Trigonal Zn5S4Te from first principles

This crystal was derived from Cd5S4Te (R3m; itself made from CdS by substitution) by replacing Cd by Zn.

Structure relaxed by PBEsol in the program Quantum ESPRESSO. Also run on that structure: r2SCAN (VASP). Relaxed separately: the machine-learned potential PET-OMAD-S+D3(BJ).

Computing times, on virtual CPUs of a shared server
Method | k-points | One run
PBEsol (Quantum ESPRESSO) | 7×7×7 | 2.3 min on 8 CPUs
r2SCAN (VASP) | 7×7×7 | not given
PET-OMAD-S+D3(BJ) | n/a | under 1 s on 1 CPU
One run is the wall time to compute the 10-atom cell from scratch, at fixed geometry with those k-points, plus any analysis of its bands, orbitals and charges, which differs between methods.

Spin-orbit coupling is left out of the properties listed below, though the crystal holds Te. The formation energy's elemental references include the S8 molecule.

Property | Method and value
Band gap (eV) | PBEsol gives 0.11, r2SCAN gives 0.68
Formation energy (eV/atom) | PBEsol gives −0.686, PET-OMAD-S+D3(BJ) gives −0.716
Volume per atom (Å³) | PBEsol gives 20.80, PET-OMAD-S+D3(BJ) gives 20.20
Bulk modulus (GPa) | PET-OMAD-S+D3(BJ) gives 72

The PBEsol gap is so narrow that the bands may be crossed or inverted. The force field Stillinger-Weber disagrees on the bulk modulus, giving 106 GPa. Local-orbital PBE in the program SIESTA disagrees on the volume per atom, giving 22.48 Å³.

At 0 K, PET-OMAD-S+D3(BJ) finds no imaginary vibration in a supercell of 40 atoms.

Trigonal, R3m (No. 160, hexagonal axes), with a = 3.886 Å, c = 47.700 Å
S 3a (0, 0, 0.5454), 3a (0, 0, 0.1484), 3a (0, 0, 0.7513), 3a (0, 0, 0.3543)
Zn 3a (0, 0, 0.0059), 3a (0, 0, 0.5934), 3a (0, 0, 0.1972), 3a (0, 0, 0.8001), 3a (0, 0, 0.4030)
Te 3a (0, 0, 0.9511)